Relaxed structures from a DFT study of Ru on B's site in BN (F-43m)

They can include metastable forms and reference structures, such as a clean host or a free molecule. Learned potentials proposed many of the starting structures, and made any amorphous part.

A periodic cell (B139N140Ru, atomic moments summing to 0.8 μB), relaxed in r2SCAN:
280
Lattice="0 -10.829 -7.2194 10.829 7.2194 0 7.2194 0 10.829" pbc="T T T"
N 2.742 -8.091 -6.313
N 1.048 -9.784 -6.17
N 9.783 -4.657 -6.171
B 3.625 -9.021 -5.405
B 1.813 -7.206 -5.409
B 5.416 -7.222 -5.412
B 7.206 -5.422 -5.406
B 8.988 -3.625 -5.381
B 10.844 -1.768 -5.381
N 2.74 -9.924 -4.479
N 0.905 -8.089 -4.483
N 4.519 -8.122 -4.507
N 2.714 -6.313 -4.513
N 6.313 -6.322 -4.508
N 4.518 -4.513 -4.517
N 8.091 -4.517 -4.482
N 6.318 -2.706 -4.515
N 9.927 -2.708 -4.511
B 1.81 -9.016 -3.598
B 3.613 -7.219 -3.61
B 7.218 -7.224 -3.604
B 1.809 -5.417 -3.614
B 5.415 -5.416 -3.61
B 9.016 -5.423 -3.595
B 3.619 -3.616 -3.617
B 7.208 -3.61 -3.599
B 10.827 -3.61 -3.611
B 9.023 -1.803 -3.61
B 10.829 0.016 -3.597
N 2.708 -8.116 -2.704
N 6.319 -8.125 -2.703
N 4.514 -6.319 -2.71
N 8.119 -6.324 -2.699
N 2.718 -4.524 -2.716
N 6.314 -4.513 -2.704
N 9.924 -4.514 -2.705
N 4.527 -2.716 -2.716
N 8.121 -2.706 -2.706
N 11.728 -2.704 -2.71
N 6.32 -0.903 -2.71
N 9.924 -0.898 -2.707
N 8.121 0.903 -2.708
N 11.732 0.912 -2.701
B 3.606 -9.021 -1.808
B 5.415 -7.216 -1.81
B 3.616 -5.42 -1.808
B 7.219 -5.412 -1.806
B 10.827 -5.416 -1.803
B 1.826 -3.634 -1.815
B 5.421 -3.615 -1.805
B 9.023 -3.608 -1.805
B 12.626 -3.609 -1.811
B 3.637 -1.826 -1.814
B 7.221 -1.804 -1.805
B 10.825 -1.802 -1.807
B 5.418 -0.003 -1.807
B 9.022 0.001 -1.805
B 12.632 0.005 -1.804
B 7.219 1.803 -1.806
B 10.829 1.808 -1.803
N 1.131 -1.133 -1.073
N 4.504 -8.113 -0.912
N 8.122 -8.125 -0.898
N 2.705 -6.313 -0.905
N 6.32 -6.309 -0.914
N 9.925 -6.319 -0.9
N 4.528 -4.527 -0.904
N 8.123 -4.511 -0.903
N 11.728 -4.512 -0.903
N 2.767 -2.767 -0.907
N 6.321 -2.709 -0.902
N 9.925 -2.705 -0.903
N 13.521 -2.704 -0.916
N 4.519 -0.909 -0.905
N 8.121 -0.901 -0.902
N 11.725 -0.898 -0.906
N 6.317 0.9 -0.903
N 9.924 0.905 -0.902
N 8.119 2.704 -0.903
N 11.735 2.707 -0.904
N 9.934 4.506 -0.899
B 5.4 -9.009 -0.021
B 3.602 -7.211 -0.005
B 7.217 -7.201 -0.018
B 5.42 -5.414 -0.004
B 9.025 -5.413 0.001
B 12.63 -5.415 0
B 3.637 -3.635 -0.002
B 7.222 -3.61 0
B 10.827 -3.608 -0.002
B 14.415 -3.604 -0.022
B 1.871 -1.871 -0.015
B 5.42 -1.81 0.001
B 9.023 -1.804 0
B 12.623 -1.8 -0.007
B 3.616 -0.009 0.004
B 7.219 -0.002 0.001
B 10.824 0.003 -0.001
B 5.412 1.798 0
B 9.021 1.803 0.001
B 12.633 1.807 0.001
B 7.204 3.593 0.001
B 10.833 3.605 0.004
B 8.982 5.373 0.025
N 6.304 -8.073 0.856
N 4.503 -6.304 0.896
N 8.123 -6.314 0.9
N 11.73 -6.318 0.902
N 2.708 -4.513 0.904
N 6.32 -4.512 0.902
N 9.927 -4.51 0.901
N 13.531 -4.511 0.898
N 4.521 -2.713 0.905
N 8.123 -2.707 0.903
N 11.728 -2.704 0.899
N 15.29 -2.693 0.854
N 2.72 -0.909 0.904
N 6.318 -0.904 0.904
N 9.924 -0.901 0.902
N 13.519 -0.89 0.893
N 4.514 0.898 0.906
N 8.12 0.901 0.904
N 11.724 0.907 0.9
N 6.309 2.696 0.904
N 9.922 2.705 0.905
N 8.088 4.478 0.908
N 11.734 4.502 0.903
B 7.175 -8.956 1.759
B 5.394 -7.192 1.795
B 9.023 -7.218 1.804
B 7.22 -5.412 1.804
B 10.829 -5.413 1.802
B 5.418 -3.61 1.807
B 9.024 -3.609 1.804
B 12.631 -3.606 1.8
B 16.174 -3.565 1.758
B 3.616 -1.808 1.808
B 7.221 -1.806 1.806
B 10.827 -1.803 1.803
B 14.411 -1.782 1.792
B 1.842 0.014 1.841
B 5.417 -0.005 1.809
B 9.022 -0.001 1.806
B 12.622 0.01 1.802
B 7.216 1.798 1.808
B 10.824 1.805 1.807
B 14.431 1.813 1.805
B 9.015 3.593 1.816
B 12.632 3.607 1.808
B 10.812 5.378 1.841
N 6.084 -9.694 2.53
N 8.114 -8.118 2.71
N 6.312 -6.311 2.704
N 9.93 -6.316 2.704
N 4.51 -4.508 2.708
N 8.123 -4.512 2.707
N 11.733 -4.511 2.704
N 15.336 -4.503 2.709
N 6.32 -2.709 2.709
N 9.927 -2.707 2.706
N 13.531 -2.7 2.701
N 4.518 -0.906 2.713
N 8.122 -0.904 2.709
N 11.727 -0.898 2.705
N 15.279 -0.84 2.701
N 6.317 0.898 2.711
N 9.923 0.901 2.709
N 13.516 0.922 2.706
N 8.117 2.697 2.714
N 11.725 2.708 2.712
N 9.92 4.479 2.74
N 13.536 4.512 2.709
N 11.729 6.318 2.71
B 9.067 -8.985 3.635
B 7.214 -7.214 3.61
B 10.846 -7.206 3.609
B 5.41 -5.409 3.609
B 9.027 -5.415 3.606
B 12.638 -5.411 3.607
B 7.221 -3.61 3.609
B 10.831 -3.61 3.605
B 14.434 -3.602 3.609
B 5.418 -1.807 3.613
B 9.025 -1.806 3.609
B 12.632 -1.8 3.605
B 16.176 -1.736 3.591
B 3.625 -0.001 3.626
B 7.22 -0.004 3.613
B 10.827 0.001 3.611
B 14.411 0.031 3.605
B 5.419 1.802 3.615
B 9.022 1.798 3.616
B 12.624 1.813 3.612
B 10.825 3.596 3.627
B 14.437 3.612 3.612
B 12.633 5.414 3.613
N 8.124 -6.317 4.509
N 11.743 -6.31 4.511
N 6.317 -4.511 4.511
N 9.931 -4.515 4.506
N 13.537 -4.511 4.511
N 4.512 -2.707 4.513
N 8.124 -2.71 4.511
N 11.735 -2.708 4.505
N 15.331 -2.702 4.509
N 6.32 -0.905 4.516
N 9.927 -0.904 4.512
N 13.532 -0.895 4.508
N 17.141 -0.89 4.51
N 4.52 0.902 4.523
N 8.121 0.897 4.517
N 11.728 0.904 4.514
N 15.334 0.913 4.513
N 9.924 2.696 4.524
N 13.533 2.712 4.515
N 11.73 4.511 4.518
N 13.537 6.315 4.516
B 7.219 -5.418 5.408
B 10.836 -5.413 5.411
B 5.414 -3.608 5.414
B 9.029 -3.616 5.405
B 12.637 -3.608 5.411
B 7.221 -1.808 5.416
B 10.836 -1.808 5.406
B 14.435 -1.801 5.411
B 5.418 -0.002 5.42
B 9.026 -0.004 5.417
B 12.637 0.002 5.409
B 16.24 0.008 5.414
B 7.221 1.802 5.419
B 10.827 1.801 5.421
B 14.437 1.811 5.416
B 9.024 3.603 5.421
B 12.633 3.611 5.418
B 14.439 5.413 5.416
N 8.125 -4.525 6.302
N 6.318 -2.709 6.317
N 9.938 -2.717 6.303
N 8.126 -0.908 6.319
N 11.745 -0.904 6.303
N 15.34 -0.9 6.314
N 6.317 0.903 6.322
N 9.927 0.898 6.321
N 13.537 0.905 6.316
N 17.143 0.907 6.318
N 11.731 2.706 6.32
N 15.341 2.711 6.319
N 13.536 4.513 6.32
N 15.34 6.316 6.318
B 7.225 -3.632 7.198
B 9.041 -1.822 7.197
B 12.642 -1.806 7.213
B 7.221 -0.002 7.226
B 10.852 -0.007 7.2
B 14.44 0.001 7.217
B 9.024 1.801 7.227
B 12.637 1.805 7.22
B 16.242 1.806 7.219
B 10.828 3.607 7.221
B 14.439 3.611 7.221
B 16.244 5.415 7.224
N 8.136 -2.757 8.075
N 6.325 -0.895 8.136
N 9.977 -0.918 8.076
N 8.114 0.891 8.138
N 11.737 0.9 8.119
N 9.925 2.703 8.126
N 13.538 2.708 8.122
N 17.145 2.706 8.119
N 15.343 4.515 8.125
B 7.264 -1.874 8.98
B 9.094 -0.047 8.981
B 10.834 1.801 9.024
B 12.634 3.609 9.022
B 16.244 3.607 9.025
B 14.436 5.417 9.023
N 9.934 0.892 9.93
N 11.735 2.706 9.925
N 13.535 4.511 9.924
Ru 7.216 0.002 10.714

A periodic cell (B139N140Ru, charge +2, atomic moments summing to 0.9 μB), relaxed in r2SCAN:
280
Lattice="0 -10.829 -7.2194 10.829 7.2194 0 7.2194 0 10.829" pbc="T T T"
Ru 10.828 -3.609 -7.217
N 2.742 -8.091 -6.311
N 1.071 -9.782 -6.168
N 9.758 -4.655 -6.169
B 3.634 -9.017 -5.403
B 1.816 -7.198 -5.408
B 5.416 -7.22 -5.412
B 7.196 -5.423 -5.404
B 10.824 -1.742 -5.352
B 8.955 -3.606 -5.349
N 2.742 -9.922 -4.478
N 0.909 -8.094 -4.485
N 4.52 -8.12 -4.506
N 2.713 -6.311 -4.509
N 6.312 -6.32 -4.506
N 4.515 -4.51 -4.512
N 8.088 -4.516 -4.479
N 6.314 -2.705 -4.51
N 9.926 -2.707 -4.509
B 1.814 -9.016 -3.587
B 3.613 -7.217 -3.606
B 7.218 -7.223 -3.604
B 1.807 -5.414 -3.609
B 5.411 -5.414 -3.605
B 9.014 -5.421 -3.587
B 3.614 -3.611 -3.612
B 7.199 -3.605 -3.589
B 10.827 -3.609 -3.596
B 9.014 -1.794 -3.596
B 10.824 0.019 -3.59
N 2.71 -8.117 -2.7
N 6.319 -8.123 -2.704
N 4.513 -6.317 -2.706
N 8.12 -6.32 -2.7
N 2.712 -4.516 -2.709
N 6.311 -4.511 -2.699
N 9.925 -4.512 -2.705
N 4.52 -2.71 -2.709
N 8.119 -2.704 -2.703
N 11.73 -2.706 -2.708
N 6.318 -0.901 -2.706
N 9.924 -0.898 -2.703
N 8.12 0.903 -2.707
N 11.732 0.91 -2.7
B 3.609 -9.023 -1.803
B 5.415 -7.217 -1.807
B 3.613 -5.418 -1.803
B 7.218 -5.41 -1.801
B 10.829 -5.416 -1.8
B 1.815 -3.63 -1.811
B 5.417 -3.611 -1.799
B 9.022 -3.606 -1.799
B 12.629 -3.611 -1.805
B 3.635 -1.813 -1.813
B 7.219 -1.801 -1.799
B 10.825 -1.802 -1.8
B 5.42 0.001 -1.806
B 9.02 0.002 -1.8
B 12.632 0.004 -1.798
B 7.217 1.802 -1.807
B 10.825 1.805 -1.801
N 1.07 -1.047 -1.049
N 4.51 -8.117 -0.906
N 8.125 -8.122 -0.903
N 2.706 -6.314 -0.9
N 6.319 -6.313 -0.906
N 9.927 -6.316 -0.903
N 4.519 -4.519 -0.9
N 8.123 -4.51 -0.901
N 11.73 -4.512 -0.904
N 2.741 -2.738 -0.906
N 6.319 -2.706 -0.899
N 9.926 -2.706 -0.902
N 13.527 -2.707 -0.911
N 4.517 -0.904 -0.902
N 8.121 -0.901 -0.9
N 11.728 -0.9 -0.902
N 6.317 0.901 -0.902
N 9.924 0.904 -0.901
N 8.118 2.704 -0.903
N 11.732 2.709 -0.9
N 9.926 4.51 -0.9
B 5.405 -9.017 -0.02
B 3.606 -7.215 0
B 7.225 -7.202 -0.016
B 5.419 -5.413 0
B 9.028 -5.41 -0.001
B 12.63 -5.417 -0.003
B 3.63 -3.628 0.006
B 7.222 -3.608 0.003
B 10.828 -3.608 0
B 14.417 -3.613 -0.02
B 1.874 -1.87 0.004
B 5.422 -1.807 0.004
B 9.023 -1.804 0.003
B 12.625 -1.803 -0.002
B 3.627 -0.002 0.002
B 7.22 -0.001 0.002
B 10.825 0.001 0.002
B 5.416 1.801 -0.001
B 9.02 1.8 0.001
B 12.633 1.802 0.004
B 7.198 3.589 -0.003
B 10.827 3.597 0.003
B 8.955 5.35 -0.003
N 6.311 -8.096 0.877
N 4.51 -6.31 0.901
N 8.126 -6.315 0.901
N 11.732 -6.317 0.9
N 2.708 -4.513 0.906
N 6.32 -4.513 0.904
N 9.928 -4.51 0.901
N 13.531 -4.514 0.897
N 4.519 -2.711 0.907
N 8.123 -2.707 0.903
N 11.73 -2.706 0.901
N 15.307 -2.702 0.87
N 2.717 -0.905 0.906
N 6.319 -0.903 0.905
N 9.926 -0.902 0.903
N 13.528 -0.897 0.898
N 4.515 0.901 0.906
N 8.121 0.902 0.905
N 11.728 0.905 0.903
N 6.309 2.698 0.904
N 9.924 2.707 0.906
N 8.088 4.481 0.908
N 11.731 4.511 0.903
B 7.226 -8.963 1.744
B 16.175 -3.613 1.739
B 5.405 -7.197 1.798
B 9.036 -7.207 1.796
B 7.223 -5.409 1.804
B 10.831 -5.411 1.8
B 5.421 -3.611 1.81
B 9.025 -3.608 1.804
B 12.628 -3.609 1.801
B 3.626 -1.816 1.817
B 7.222 -1.806 1.807
B 10.826 -1.804 1.805
B 14.413 -1.795 1.794
B 5.421 -0.004 1.809
B 9.024 -0.002 1.806
B 12.626 0.004 1.806
B 7.217 1.797 1.808
B 10.827 1.801 1.808
B 14.437 1.808 1.809
B 9.012 3.588 1.814
B 12.642 3.599 1.816
B 1.875 -0.003 1.872
B 10.833 5.354 1.868
N 6.151 -9.785 2.56
N 8.123 -8.12 2.708
N 6.317 -6.316 2.706
N 9.932 -6.314 2.705
N 4.514 -4.513 2.709
N 8.124 -4.512 2.707
N 11.733 -4.511 2.705
N 15.332 -4.514 2.704
N 6.321 -2.709 2.71
N 9.928 -2.707 2.707
N 13.533 -2.705 2.704
N 4.519 -0.906 2.714
N 8.123 -0.903 2.709
N 11.73 -0.901 2.707
N 15.309 -0.871 2.701
N 6.318 0.899 2.711
N 9.926 0.902 2.709
N 13.528 0.911 2.708
N 8.118 2.7 2.713
N 11.73 2.707 2.711
N 9.919 4.486 2.735
N 13.539 4.51 2.711
N 11.731 6.318 2.711
B 9.095 -8.96 3.607
B 7.221 -7.206 3.609
B 10.851 -7.2 3.606
B 5.414 -5.411 3.611
B 9.028 -5.41 3.606
B 12.634 -5.411 3.607
B 7.222 -3.61 3.609
B 10.829 -3.609 3.606
B 14.422 -3.608 3.608
B 5.421 -1.81 3.613
B 9.025 -1.805 3.608
B 12.628 -1.802 3.608
B 16.175 -1.739 3.612
B 3.632 -0.004 3.631
B 7.221 -0.004 3.611
B 10.828 0 3.61
B 14.418 0.021 3.612
B 5.421 1.803 3.615
B 9.024 1.798 3.614
B 12.631 1.807 3.613
B 10.832 3.592 3.63
B 14.442 3.606 3.615
B 12.643 5.405 3.623
N 8.125 -6.317 4.511
N 11.741 -6.309 4.513
N 6.318 -4.514 4.511
N 9.93 -4.513 4.51
N 13.536 -4.511 4.513
N 4.513 -2.71 4.513
N 8.125 -2.709 4.512
N 11.733 -2.707 4.51
N 15.332 -2.704 4.513
N 6.32 -0.905 4.515
N 9.928 -0.903 4.512
N 13.534 -0.898 4.511
N 17.147 -0.901 4.51
N 4.522 0.902 4.523
N 8.123 0.899 4.515
N 11.732 0.903 4.512
N 15.339 0.906 4.513
N 9.926 2.7 4.519
N 13.536 2.708 4.514
N 11.733 4.51 4.516
N 13.539 6.314 4.516
B 7.218 -5.414 5.411
B 10.833 -5.409 5.414
B 5.413 -3.613 5.412
B 9.027 -3.612 5.408
B 12.63 -3.606 5.415
B 7.221 -1.809 5.41
B 10.833 -1.805 5.408
B 14.424 -1.794 5.423
B 5.419 -0.004 5.416
B 9.028 -0.002 5.411
B 12.635 0.003 5.412
B 16.234 0.012 5.423
B 7.223 1.804 5.413
B 10.833 1.803 5.416
B 14.437 1.808 5.417
B 9.027 3.609 5.418
B 12.636 3.607 5.418
B 14.439 5.408 5.415
N 8.124 -4.519 6.31
N 6.317 -2.711 6.314
N 9.932 -2.711 6.31
N 8.126 -0.906 6.317
N 11.741 -0.902 6.309
N 15.339 -0.9 6.319
N 6.319 0.902 6.32
N 9.931 0.902 6.316
N 13.538 0.904 6.316
N 17.144 0.905 6.319
N 11.733 2.707 6.318
N 15.341 2.707 6.317
N 13.536 4.51 6.317
N 15.339 6.314 6.315
B 7.216 -3.629 7.201
B 9.037 -1.814 7.197
B 12.637 -1.802 7.218
B 7.222 -0.002 7.207
B 10.852 0.001 7.2
B 14.435 0.004 7.223
B 9.036 1.812 7.208
B 12.639 1.806 7.217
B 16.238 1.805 7.22
B 10.833 3.613 7.215
B 14.436 3.606 7.216
B 16.235 5.404 7.207
N 8.129 -2.734 8.096
N 6.317 -0.903 8.119
N 9.962 -0.908 8.09
N 8.124 0.9 8.121
N 11.738 0.904 8.119
N 9.931 2.708 8.12
N 13.537 2.707 8.12
N 17.144 2.706 8.121
N 15.339 4.51 8.12
B 7.215 -1.867 8.963
B 9.095 0 8.96
B 10.845 1.813 9.014
B 12.634 3.609 9.018
B 16.233 3.598 9.016
B 14.424 5.405 9.013
N 9.937 0.903 9.926
N 11.736 2.709 9.924
N 13.533 4.51 9.924

A periodic cell (B63N64Ru, charge +2, net moment 1 μB), relaxed in HSE06:
128
Lattice="-7.2194 0 7.2194 0 7.2194 7.2194 -7.2194 7.2194 0" pbc="T T T"
B -3.611 3.607 0.004
B -5.352 5.352 0.003
Ru -7.222 7.215 0.028
B -5.408 3.599 1.81
B -1.814 3.615 1.81
B -3.599 5.403 1.811
B -0.012 1.863 1.862
B -7.211 5.35 1.862
B -5.345 7.208 1.865
N -2.71 2.705 2.704
N -4.512 4.508 2.704
N -6.319 6.316 2.703
N -8.122 8.117 2.703
B -3.613 0.005 3.609
B -5.409 1.81 3.599
B -1.815 1.81 3.616
B -7.213 3.606 3.609
B -3.611 3.607 3.607
B -0.009 3.608 3.609
B -9.029 5.411 3.624
B -5.407 5.403 3.616
B -1.813 5.404 3.599
B -7.221 7.216 3.619
B -3.609 7.21 3.609
B -5.412 9.023 3.624
N -4.512 2.706 4.506
N -6.316 4.509 4.508
N -2.71 4.508 4.506
N -8.122 6.314 4.509
N -4.515 6.312 4.508
N -9.926 8.121 4.508
N -6.319 8.119 4.509
N -8.125 9.924 4.508
B -5.357 0.007 5.353
B -3.6 1.81 5.404
B -7.21 1.856 5.355
B -9.029 3.621 5.413
B -5.408 3.615 5.404
B -1.814 3.598 5.404
B -10.815 5.41 5.412
B -7.218 5.414 5.415
B -3.623 5.403 5.403
B -0.013 5.358 5.355
B -9.022 7.219 5.415
B -5.42 7.214 5.414
B -1.866 7.207 5.353
B -7.223 9.019 5.415
B -3.627 9.024 5.412
B -5.413 10.813 5.413
N -6.319 2.705 6.313
N -8.122 4.51 6.313
N -4.516 4.509 6.309
N -9.924 6.314 6.313
N -6.319 6.314 6.313
N -2.718 6.312 6.31
N -11.724 8.121 6.31
N -8.123 8.119 6.313
N -4.517 8.119 6.313
N -9.926 9.924 6.31
N -6.319 9.923 6.313
N -8.123 11.728 6.313
B -5.349 1.864 7.203
B -7.22 3.619 7.216
B -3.611 3.607 7.208
B -9.021 5.414 7.22
B -5.42 5.414 7.214
B -1.873 5.35 7.204
B -10.813 7.217 7.216
B -7.221 7.217 7.217
B -3.628 7.216 7.216
B -9.022 9.02 7.214
B -5.42 9.019 7.22
B -1.87 9.081 7.222
B -7.222 10.815 7.216
N -8.122 2.705 8.115
N -9.926 4.509 8.119
N -6.319 4.51 8.117
N -11.723 6.313 8.119
N -8.122 6.314 8.118
N -4.517 6.314 8.118
N -9.924 8.12 8.118
N -6.319 8.119 8.118
N -2.719 8.121 8.119
N -11.709 9.947 8.123
N -8.123 9.924 8.117
N -4.515 9.925 8.119
N -9.953 11.706 8.123
N -6.32 11.728 8.116
N -13.369 8.258 8.256
N -8.29 13.396 8.254
B -5.413 3.623 9.024
B -7.223 5.414 9.019
B -3.63 5.41 9.026
B -9.022 7.214 9.02
B -5.42 7.219 9.02
B -10.812 9.024 9.026
B -7.219 9.019 9.019
B -3.623 9.03 9.03
B -9.028 10.811 9.024
B -1.876 7.224 9.083
N -8.125 4.509 9.922
N -9.926 6.312 9.923
N -6.319 6.315 9.921
N -11.707 8.122 9.947
N -8.123 8.119 9.921
N -4.516 8.122 9.923
N -13.534 9.943 9.942
N -9.926 9.924 9.924
N -6.317 9.925 9.922
N -11.735 11.729 9.924
N -8.127 11.709 9.943
N -9.954 13.531 9.947
B -5.414 5.412 10.814
B -7.221 7.217 10.813
B -9.028 9.022 10.814
B -10.83 10.827 10.828
N -8.123 6.314 11.723
N -9.949 8.122 11.708
N -6.318 8.12 11.723
N -11.734 9.925 11.729
N -8.127 9.94 11.712
N -13.534 11.713 11.712
N -9.928 11.729 11.729
N -11.712 13.531 11.708
N -8.271 8.24 13.401
N -13.39 13.412 13.401
N -9.949 9.943 13.532
N -11.711 11.709 13.532

A periodic cell (B63N64Ru, charge +1), relaxed in HSE06:
128
Lattice="-7.2194 0 7.2194 0 7.2194 7.2194 -7.2194 7.2194 0" pbc="T T T"
Ru -7.222 7.219 0.017
B -3.617 1.809 1.809
B -5.413 3.604 1.809
B -1.811 3.615 1.809
B -3.607 5.41 1.809
N -2.71 2.707 2.706
N -4.514 4.512 2.706
N -6.322 6.319 2.707
N -8.122 8.119 2.707
B -3.613 0.001 3.611
B -5.414 1.808 3.605
B -1.811 1.809 3.615
B -7.221 3.609 3.611
B -3.612 3.61 3.61
B -0.004 3.611 3.611
B -9.031 5.41 3.624
B -5.413 5.41 3.615
B -1.811 5.411 3.605
B -7.222 7.219 3.617
B -3.611 7.218 3.611
B -5.413 9.028 3.624
N -4.514 2.708 4.51
N -6.318 4.512 4.511
N -2.71 4.511 4.51
N -8.125 6.317 4.512
N -4.515 6.316 4.511
N -9.929 8.123 4.511
N -6.319 8.122 4.512
N -8.125 9.926 4.511
B -3.607 1.809 5.411
B -9.031 3.622 5.412
B -5.413 3.615 5.411
B -1.811 3.604 5.411
B -10.819 5.41 5.412
B -7.22 5.416 5.417
B -3.618 5.41 5.41
B -9.025 7.221 5.416
B -5.419 7.217 5.416
B -7.223 9.023 5.416
B -3.625 9.028 5.412
B -5.413 10.816 5.412
N -6.322 2.709 6.317
N -8.124 4.513 6.315
N -4.515 4.512 6.314
N -9.927 6.317 6.315
N -6.319 6.317 6.316
N -2.712 6.318 6.317
N -11.732 8.12 6.317
N -8.124 8.121 6.316
N -4.516 8.122 6.315
N -9.929 9.926 6.314
N -6.319 9.925 6.315
N -8.122 11.73 6.317
B -7.221 3.617 7.22
B -3.612 3.609 7.217
B -9.025 5.416 7.222
B -5.418 5.416 7.218
B -10.824 7.22 7.219
B -7.222 7.219 7.22
B -3.62 7.219 7.22
B -9.025 9.023 7.218
B -5.419 9.022 7.221
B -12.584 9.076 7.226
B -7.222 10.821 7.22
B -3.612 10.829 7.22
B -9.079 12.582 7.226
N -8.122 2.709 8.118
N -9.929 4.512 8.121
N -6.319 4.513 8.121
N -11.732 6.319 8.117
N -8.124 6.317 8.12
N -4.516 6.316 8.121
N -9.927 8.122 8.121
N -6.32 8.121 8.12
N -2.712 8.119 8.118
N -8.125 9.925 8.121
N -4.515 9.926 8.121
N -11.709 9.952 8.126
N -9.955 11.706 8.126
N -6.322 11.729 8.117
N -13.383 8.277 8.274
N -8.281 13.381 8.274
B -5.413 3.624 9.029
B -7.223 5.416 9.023
B -3.627 5.41 9.029
B -9.025 7.218 9.023
B -5.419 7.221 9.023
B -10.817 9.028 9.029
B -7.22 9.022 9.023
B -9.031 10.815 9.029
B -12.582 7.229 9.077
B -14.43 9.079 9.078
B -7.233 12.579 9.078
B -9.082 14.428 9.077
N -8.125 4.512 9.925
N -9.929 6.316 9.925
N -6.319 6.316 9.924
N -8.125 8.122 9.924
N -4.515 8.123 9.925
N -9.929 9.926 9.926
N -6.319 9.926 9.925
N -11.734 11.731 9.926
N -11.708 8.126 9.951
N -13.535 9.952 9.951
N -8.128 11.705 9.951
N -9.955 13.532 9.951
B -5.413 5.411 10.817
B -7.222 7.219 10.822
B -9.03 9.028 10.817
B -10.832 10.829 10.83
N -8.122 6.318 11.727
N -9.952 8.126 11.707
N -6.321 8.12 11.727
N -11.734 9.927 11.731
N -8.128 9.949 11.707
N -13.535 11.708 11.707
N -9.93 11.731 11.731
N -11.711 13.532 11.707
B -9.076 7.229 12.583
B -7.233 9.073 12.583
B -14.43 12.584 12.582
B -12.587 14.428 12.583
N -8.271 8.268 13.386
N -13.392 13.39 13.386
N -9.953 9.95 13.532
N -11.71 11.708 13.532
B -9.079 9.076 14.424
B -12.584 12.582 14.424

A periodic cell (B63N64Ru, net moment 1 μB), relaxed in HSE06:
128
Lattice="-7.2194 0 7.2194 0 7.2194 7.2194 -7.2194 7.2194 0" pbc="T T T"
B -3.609 3.61 0
B -3.615 1.806 1.812
B -5.413 3.603 1.812
B -1.805 3.616 1.812
B -3.603 5.413 1.812
N -2.708 2.708 2.711
N -4.511 4.511 2.711
N -6.319 6.319 2.708
N -8.119 8.119 2.709
B -5.415 1.803 3.62
B -7.222 3.615 3.606
B -3.609 3.609 3.615
B -9.025 5.412 3.616
B -5.414 5.415 3.613
B -1.803 5.416 3.62
B -10.823 7.216 3.607
B -7.219 7.219 3.611
B -3.615 7.223 3.606
B -9.024 9.023 3.613
B -5.412 9.026 3.616
B -7.216 10.823 3.607
N -4.513 2.706 4.517
N -6.317 4.514 4.512
N -2.705 4.513 4.518
N -8.121 6.316 4.512
N -4.513 6.317 4.513
N -9.924 8.121 4.513
N -6.316 8.121 4.512
N -8.121 9.924 4.513
B -9.035 3.626 5.412
B -5.416 3.613 5.417
B -10.813 5.403 5.412
B -7.219 5.416 5.416
B -3.612 5.417 5.417
B -9.022 7.218 5.416
B -5.415 7.219 5.416
B -10.825 9.022 5.417
B -7.218 9.022 5.416
B -3.625 9.035 5.412
B -9.022 10.825 5.417
B -5.403 10.813 5.412
N -6.325 2.713 6.321
N -8.123 4.516 6.316
N -4.513 4.514 6.316
N -9.922 6.314 6.317
N -6.318 6.318 6.318
N -2.711 6.326 6.322
N -11.726 8.112 6.321
N -8.12 8.12 6.318
N -4.516 8.123 6.316
N -9.924 9.924 6.317
N -6.314 9.922 6.316
N -8.112 11.724 6.321
B -7.223 3.616 7.225
B -3.609 3.61 7.22
B -9.023 5.415 7.225
B -5.416 5.416 7.222
B -10.823 7.214 7.225
B -7.219 7.219 7.223
B -3.615 7.224 7.225
B -9.022 9.022 7.222
B -5.414 9.023 7.225
B -12.598 9.06 7.24
B -7.214 10.822 7.225
B -9.059 12.597 7.241
N -8.124 2.719 8.122
N -9.924 4.514 8.127
N -6.317 4.516 8.124
N -11.72 6.313 8.123
N -8.12 6.317 8.124
N -4.515 6.318 8.124
N -9.923 8.12 8.123
N -6.317 8.12 8.124
N -2.718 8.125 8.122
N -11.708 9.95 8.123
N -8.12 9.922 8.123
N -4.513 9.924 8.127
N -9.949 11.708 8.123
N -6.313 11.718 8.123
N -13.4 8.259 8.258
N -8.255 13.398 8.258
B -5.412 3.618 9.028
B -7.22 5.416 9.029
B -3.617 5.412 9.027
B -9.022 7.218 9.029
B -5.416 7.221 9.029
B -10.82 9.026 9.027
B -7.217 9.022 9.029
B -9.025 10.82 9.027
B -12.602 7.232 9.054
B -14.425 9.056 9.055
B -7.232 12.6 9.055
B -9.054 14.425 9.054
N -8.122 4.516 9.932
N -9.922 6.316 9.932
N -6.316 6.317 9.929
N -11.712 8.123 9.944
N -8.121 8.121 9.929
N -4.515 8.122 9.932
N -13.535 9.946 9.944
N -9.928 9.928 9.922
N -6.316 9.922 9.932
N -11.729 11.73 9.922
N -8.122 11.711 9.944
N -9.945 13.535 9.944
B -7.219 7.219 10.838
B -9.031 9.032 10.816
B -10.829 10.829 10.827
B -12.626 12.626 10.816
N -8.113 6.325 11.747
N -9.963 8.131 11.696
N -6.325 8.113 11.747
N -11.732 9.925 11.725
N -8.13 9.964 11.696
N -13.527 11.694 11.696
N -9.925 11.733 11.725
N -11.695 13.527 11.697
B -9.084 7.261 12.597
B -7.261 9.086 12.596
B -14.397 12.571 12.597
B -12.573 14.397 12.598
N -8.339 8.343 13.374
N -13.32 13.317 13.377
N -9.967 9.968 13.536
N -11.69 11.69 13.536
Ru -7.219 7.219 14.335
B -9.082 9.083 14.426
B -12.576 12.574 14.426
